Crystal record: Zr6RuS (P-1)

This crystal was derived from Zr6RuO (P-1) by replacing O by S.

How was it computed?
Structure relaxed by r2SCAN in a DFT program. Relaxed separately: the hybrid HSE06 and PBEsol.

Computing times, on virtual CPUs of a shared AMD EPYC server
Method | k-points | One run
r2SCAN | 9×7×8 | 3.4 min on 2 CPUs
PBEsol | 9×7×8 | 2.8 min on 1 CPU
r2SCAN (second run) | 9×7×8 | 1.7 min on 2 CPUs
HSE06 | 7×6×7 | 1.9 min on 8 CPUs
One run is the wall time to compute the 8-atom cell from scratch, at fixed geometry with those k-points, plus any analysis of its bands, orbitals and charges, which differs between methods.

The formation energy's elemental references include the S8 molecule. HSE06 tends to make a metal's bands too wide and its moments too large, so a GGA is often nearer to measurement. The density of states is a broadened average over interpolated bands, and can be 20% or more from the value at the Fermi level itself.

Where are the atoms?
The crystal is triclinic (P-1). Its primitive cell in extended XYZ format, in Å:
8
Lattice="5.2629 0.0614 -0.0709 0.1016 5.9223 -0.04 2.3688 0.8217 5.3712" pbc="T T T"
S 3.867 3.403 2.63
Zr 2.259 4.441 4.151
Zr 5.475 2.365 1.11
Zr 2.5 1.309 2.644
Zr 5.233 5.497 2.616
Zr 2.557 4.446 0.677
Zr 5.176 2.36 4.583
Ru 0 0 0

What is known of its stability?
At 0 K, PBEsol finds no imaginary vibration at the zone centre, though the machine-learned potential MACE-MPA-0 finds it unstable, with imaginary vibration in a supercell of 64 atoms (down to 35i cm⁻¹).

What does the calculation predict?
Property | Method and value
Formation energy (eV/atom) | r2SCAN gives −0.531, HSE06 gives −0.556, PBEsol gives −0.492
Volume per atom (Å³) | r2SCAN gives 21.07, HSE06 gives 20.88, PBEsol gives 20.30
Bulk modulus (GPa) | PBEsol gives 117
Density of states at E_F (states/eV per atom) | r2SCAN gives 0.57, HSE06 gives 0.38, PBEsol gives 0.66
Shear modulus (GPa) | PBEsol gives 46
Debye temperature from elasticity (K) | PBEsol gives 314

It has no band gap in r2SCAN, and the states at the Fermi level are mainly Zr d. It has none in HSE06 either.